Relaxed structures: Sn2Ge5Si

In Sn2Ge5Si, every Si atom was replaced by C or Pb. Each began in the structure of Sn2Ge5Si, and the atoms and the lattice relaxed within its symmetry.

Sn2Ge5Si (P3m1), relaxed in PBEsol (GPAW):
{"group": "P3m1", "cell": {"a": 4.141, "c": 13.617}, "sites": [["Ge", "1a", 0, 0, 0.0874], ["Ge", "1a", 0, 0, 0.4039], ["Ge", "1a", 0, 0, 0.5842], ["Ge", "1a", 0, 0, 0.9075], ["Ge", "1c", "2/3", "1/3", 0.8509], ["Si", "1b", "1/3", "2/3", 0.351], ["Sn", "1b", "1/3", "2/3", 0.1594], ["Sn", "1c", "2/3", "1/3", 0.6558]]}

Sn2Ge5Pb (P3m1), relaxed in PBEsol (GPAW):
{"group": "P3m1", "cell": {"a": 4.268, "c": 14.07}, "sites": [["Ge", "1a", 0, 0, 0.0778], ["Ge", "1a", 0, 0, 0.4217], ["Ge", "1a", 0, 0, 0.5952], ["Ge", "1a", 0, 0, 0.9028], ["Ge", "1c", "2/3", "1/3", 0.8509], ["Pb", "1b", "1/3", "2/3", 0.3485], ["Sn", "1b", "1/3", "2/3", 0.1423], ["Sn", "1c", "2/3", "1/3", 0.6608]]}
